Relaxed structures from a DFT study of Si (Fd-3m) with Al on 0.781% of the Si sites (3.9×10²⁰ cm⁻³); periodic array of neutral dopants, at the undoped r2SCAN lattice

They can include metastable forms, forms that only their symmetry keeps from distorting, and reference structures, such as a clean host or a free molecule. Many lattices were held, and may come from another functional.

A doped cell (1 Al and 127 Si atoms), relaxed in r2SCAN on the undoped crystal's lattice:
128
Lattice="0 10.8887 10.8887 10.8887 0 10.8887 10.8887 10.8887 0" pbc="T T T"
Si 0.672 0.694 0.689
Si 3.39 3.411 0.689
Si 6.122 6.123 0.678
Si 8.849 8.85 0.678
Si 3.403 0.681 3.399
Si 0.68 3.403 3.401
Si 6.122 3.4 3.401
Si 3.402 6.125 3.403
Si 8.847 6.125 3.403
Si 6.122 8.85 3.405
Si 11.572 8.85 3.401
Si 8.847 11.569 3.403
Si 4.765 4.765 4.763
Si 7.485 7.487 4.765
Si 10.207 10.207 4.763
Si 12.931 12.93 4.763
Si 6.126 0.68 6.124
Si 3.402 3.403 6.124
Si 8.849 3.4 6.127
Si 0.68 6.127 6.125
Si 6.122 6.127 6.127
Si 11.572 6.123 6.127
Si 3.39 8.839 6.117
Si 8.845 8.85 6.127
Si 14.292 8.846 6.124
Si 6.133 11.582 6.117
Si 11.569 11.57 6.124
Si 8.845 14.291 6.125
Si 7.487 4.765 7.485
Si 4.762 7.493 7.487
Si 10.207 7.485 7.485
Si 7.479 10.21 7.487
Si 12.93 10.208 7.486
Si 10.207 12.93 7.487
Si 15.653 12.931 7.486
Si 12.931 15.654 7.487
Si 8.85 0.681 8.847
Si 6.126 3.403 8.847
Si 3.403 6.128 8.847
Si 8.847 6.125 8.847
Si 14.291 6.122 8.847
Si 0.672 8.839 8.834
Si 11.569 8.846 8.847
Si 17.014 8.846 8.847
Al 3.403 11.569 8.847
Si 8.844 11.569 8.847
Si 14.291 11.569 8.847
Si 6.133 14.3 8.834
Si 11.569 14.292 8.847
Si 8.847 17.014 8.847
Si 11.561 3.411 8.86
Si 6.133 8.839 8.86
Si 10.201 4.771 10.204
Si 7.493 7.479 10.204
Si 12.931 7.485 10.208
Si 4.797 10.175 10.242
Si 10.207 10.209 10.208
Si 15.653 10.208 10.208
Si 7.479 12.929 10.207
Si 12.93 12.931 10.208
Si 18.376 12.93 10.208
Si 10.207 15.653 10.209
Si 15.652 15.654 10.208
Si 12.932 18.382 10.207
Si 8.849 3.403 11.569
Si 6.125 6.127 11.569
Si 11.569 6.123 11.569
Si 3.416 8.839 11.577
Si 8.845 8.847 11.569
Si 14.291 8.846 11.57
Si 6.133 11.556 11.577
Si 11.569 11.569 11.57
Si 17.014 11.57 11.57
Si 8.845 14.289 11.567
Si 14.292 14.292 11.57
Si 11.572 17.016 11.567
Si 12.934 4.771 12.937
Si 10.209 7.487 12.93
Si 15.653 7.485 12.931
Si 7.493 10.212 12.937
Si 12.931 10.209 12.931
Si 18.375 10.207 12.931
Si 4.762 12.929 12.923
Si 10.207 12.931 12.931
Si 15.652 12.93 12.931
Si 21.09 12.926 12.937
Si 7.485 15.652 12.929
Si 12.93 15.653 12.931
Si 18.374 15.652 12.93
Si 10.209 18.376 12.929
Si 15.649 18.368 12.937
Si 12.932 21.098 12.923
Si 8.847 6.125 14.291
Si 6.125 8.847 14.29
Si 11.569 8.847 14.293
Si 8.847 11.569 14.291
Si 14.291 11.569 14.295
Si 11.572 14.289 14.293
Si 17.014 14.291 14.293
Si 14.292 17.014 14.291
Si 12.934 7.479 15.645
Si 10.201 10.212 15.645
Si 18.382 12.926 15.645
Si 15.649 15.66 15.645
Si 15.651 10.21 15.659
Si 7.487 12.931 15.652
Si 12.932 12.929 15.659
Si 10.209 15.652 15.653
Si 21.098 15.652 15.653
Si 12.93 18.374 15.652
Si 18.374 18.375 15.653
Si 15.652 21.097 15.651
Si 8.849 8.847 17.013
Si 11.561 11.556 17.005
Si 14.304 14.3 17.005
Si 17.014 17.012 17.014
Si 12.897 10.175 18.341
Si 15.686 12.964 18.341
Si 10.215 12.929 18.376
Si 12.932 15.646 18.376
Si 18.382 15.66 18.379
Si 15.652 18.373 18.375
Si 21.09 18.368 18.379
Si 18.376 21.097 18.375
Si 12.897 12.964 21.13
Si 15.651 15.646 21.095
Si 18.375 18.374 21.098
Si 21.104 21.098 21.095
